Cu10InSn (C2/m)

This crystal was modelled from Cu5Sn (Cmmm) by replacing 50% of the Sn by In in an ordered pattern.

r2SCAN: meta-GGA DFT, gave the structure
HSE06: hybrid DFT, relaxed for itself
PBEsol: plane-wave DFT, relaxed for itself
HSE12s+SOC: hybrid DFT, relaxed for itself

Computing times, on virtual CPUs of a shared AMD EPYC server
Method | k-points | One run
r2SCAN | 6×6×6 | 1.8 min on 1 CPU
PBEsol | 6×6×6 | 77 s on 1 CPU
r2SCAN (second run) | 6×6×6 | 53 s on 1 CPU
HSE06 | 6×6×6 | 67 s on 8 CPUs
HSE12s+SOC | 6×6×6 | 6.6 min on 16 CPUs
One run is the wall time to compute the 12-atom cell from scratch, at fixed geometry with those k-points, plus any analysis of its bands, orbitals and charges, which differs between methods.

HSE06 tends to make a metal's bands too wide and its moments too large, so a GGA is often nearer to measurement. HSE12s+SOC tends to make a metal's bands too wide and its moments too large, so a GGA is often nearer to measurement. HSE12s is a refit of the screened hybrid HSE06, with more exact exchange of half the range. The density of states is a broadened average over interpolated bands, and can be 20% or more from the value at the Fermi level itself.

{"space_group": "C2/m (No. 12)", "abc_angstrom": [7.74, 7.698, 5.612], "angles": [90, 110.04, 90], "sites": [["Cu", "4e", 0.25, 0.25, 0], ["Cu", "8j", 0.088, 0.2506, 0.3513], ["Cu", "4i", 0.1632, 0, 0.6508], ["Cu", "4i", 0.3367, 0, 0.3448], ["In", "2a", 0, 0, 0], ["Sn", "2b", 0, 0.5, 0]]}

Formation energy (eV/atom): r2SCAN gives 0.033, HSE06 gives −0.018, PBEsol gives 0.017
Volume per atom (Å³): r2SCAN gives 13.09, HSE06 gives 13.58, PBEsol gives 12.91, HSE12s+SOC gives 13.72
Bulk modulus (GPa): PBEsol gives 142
Density of states within 0.4 eV of E_F (states/eV per atom): r2SCAN gives 0.27, HSE06 gives 0.22, PBEsol gives 0.29, HSE12s+SOC gives 0.21

It has no band gap in r2SCAN. It has none in HSE06 or HSE12s+SOC either.

At 0 K, r2SCAN finds no imaginary vibration at the zone centre. In r2SCAN it is unstable against its elements.